Relaxed structures: CO2

In CO2, every C atom was replaced by Ti, Ge or Sn. Each began in the structure of CO2, and the atoms and the lattice relaxed within its symmetry.

CO2 (P3221), relaxed in PBEsol (VASP):
{"group": "P3_221", "cell": {"a": 4.028, "c": 4.593}, "sites": [["C", "3a", 0, 0.463, "1/3"], ["O", "6c", 0.105, 0.7127, 0.5711]]}

CO2 (P3221), relaxed in LDA (CP2K):
{"group": "P3_221", "cell": {"a": 3.99, "c": 4.558}, "sites": [["C", "3a", 0, 0.4617, "1/3"], ["O", "6c", 0.1026, 0.711, 0.572]]}
